Relaxed structures: Ti3InN

In Ti3InN, a fraction x of the In atoms was replaced by Ga. Every composition used one cell of 10 atoms with 2 of these sites, and the atoms and the lattice relaxed.

Ti3InN (Pm-3m), relaxed in vdW-DF3-opt1 (Quantum ESPRESSO):
{"group": "Pm-3m", "cell": {"a": 4.157}, "sites": [["In", "1a", 0, 0, 0], ["N", "1b", 0.5, 0.5, 0.5], ["Ti", "3c", 0, 0.5, 0.5]]}

Ti3InN (Pm-3m), relaxed in optB88-vdW (VASP):
{"group": "Pm-3m", "cell": {"a": 4.19}, "sites": [["In", "1a", 0, 0, 0], ["N", "1b", 0.5, 0.5, 0.5], ["Ti", "3c", 0, 0.5, 0.5]]}

Ti6InGaN2 (Fm-3m), unstable to distortion according to a learned potential, relaxed in PBEsol (our DFT code):
{"group": "Fm-3m", "cell": {"a": 8.217}, "sites": [["Ga", "4a", 0, 0, 0], ["In", "4b", 0, 0, 0.5], ["N", "8c", 0.25, 0.25, 0.25], ["Ti", "24d", 0, 0.25, 0.25]]}

Ti6InGaN2 (Fm-3m), unstable to distortion according to a learned potential, relaxed in vdW-DF3-opt1 (Quantum ESPRESSO):
{"group": "Fm-3m", "cell": {"a": 8.232}, "sites": [["Ga", "4a", 0, 0, 0], ["In", "4b", 0, 0, 0.5], ["N", "8c", 0.25, 0.25, 0.25], ["Ti", "24d", 0, 0.25, 0.25]]}

Ti6InGaN2 (Fm-3m), unstable to distortion according to a learned potential, relaxed in optB88-vdW (VASP):
{"group": "Fm-3m", "cell": {"a": 8.298}, "sites": [["Ga", "4a", 0, 0, 0], ["In", "4b", 0, 0, 0.5], ["N", "8c", 0.25, 0.25, 0.25], ["Ti", "24d", 0, 0.25, 0.25]]}

Ti6InGaN2 (Fm-3m), unstable to distortion according to a learned potential, relaxed in LAK (VASP):
{"group": "Fm-3m", "cell": {"a": 8.373}, "sites": [["Ga", "4a", 0, 0, 0], ["In", "4b", 0, 0, 0.5], ["N", "8c", 0.25, 0.25, 0.25], ["Ti", "24d", 0, 0.25, 0.25]]}

Ti6InGaN2 (Fm-3m), unstable to distortion according to a learned potential, relaxed in HSE06 (our DFT code):
{"group": "Fm-3m", "cell": {"a": 8.239}, "sites": [["Ga", "4a", 0, 0, 0], ["In", "4b", 0, 0, 0.5], ["N", "8c", 0.25, 0.25, 0.25], ["Ti", "24d", 0, 0.25, 0.25]]}

Ti6InGaN2 (Fm-3m), unstable to distortion according to a learned potential, relaxed in HISS (our DFT code):
{"group": "Fm-3m", "cell": {"a": 8.21}, "sites": [["Ga", "4a", 0, 0, 0], ["In", "4b", 0, 0, 0.5], ["N", "8c", 0.25, 0.25, 0.25], ["Ti", "24d", 0, 0.25, 0.25]]}

Ti6InGaN2 (Fm-3m), unstable to distortion according to a learned potential, relaxed in LDA (CP2K):
{"group": "Fm-3m", "cell": {"a": 8.148}, "sites": [["Ga", "4a", 0, 0, 0], ["In", "4b", 0, 0, 0.5], ["N", "8c", 0.25, 0.25, 0.25], ["Ti", "24d", 0, 0.25, 0.25]]}

Ti3GaN (Pm-3m), relaxed in r2SCAN (our DFT code):
{"group": "Pm-3m", "cell": {"a": 4.092}, "sites": [["Ga", "1a", 0, 0, 0], ["N", "1b", 0.5, 0.5, 0.5], ["Ti", "3c", 0, 0.5, 0.5]]}

Ti3GaN (Pm-3m), relaxed in PBEsol (our DFT code):
{"group": "Pm-3m", "cell": {"a": 4.065}, "sites": [["Ga", "1a", 0, 0, 0], ["N", "1b", 0.5, 0.5, 0.5], ["Ti", "3c", 0, 0.5, 0.5]]}

Ti3GaN (Pm-3m), relaxed in vdW-DF3-opt1 (Quantum ESPRESSO):
{"group": "Pm-3m", "cell": {"a": 4.072}, "sites": [["Ga", "1a", 0, 0, 0], ["N", "1b", 0.5, 0.5, 0.5], ["Ti", "3c", 0, 0.5, 0.5]]}

Ti3GaN (Pm-3m), relaxed in optB88-vdW (VASP):
{"group": "Pm-3m", "cell": {"a": 4.104}, "sites": [["Ga", "1a", 0, 0, 0], ["N", "1b", 0.5, 0.5, 0.5], ["Ti", "3c", 0, 0.5, 0.5]]}

Ti3GaN (Pm-3m), relaxed in LAK (VASP):
{"group": "Pm-3m", "cell": {"a": 4.14}, "sites": [["Ga", "1a", 0, 0, 0], ["N", "1b", 0.5, 0.5, 0.5], ["Ti", "3c", 0, 0.5, 0.5]]}

Ti3GaN (Pm-3m), relaxed in HSE06 (our DFT code):
{"group": "Pm-3m", "cell": {"a": 4.075}, "sites": [["Ga", "1a", 0, 0, 0], ["N", "1b", 0.5, 0.5, 0.5], ["Ti", "3c", 0, 0.5, 0.5]]}

Ti3GaN (Pm-3m), relaxed in HISS (our DFT code):
{"group": "Pm-3m", "cell": {"a": 4.06}, "sites": [["Ga", "1a", 0, 0, 0], ["N", "1b", 0.5, 0.5, 0.5], ["Ti", "3c", 0, 0.5, 0.5]]}
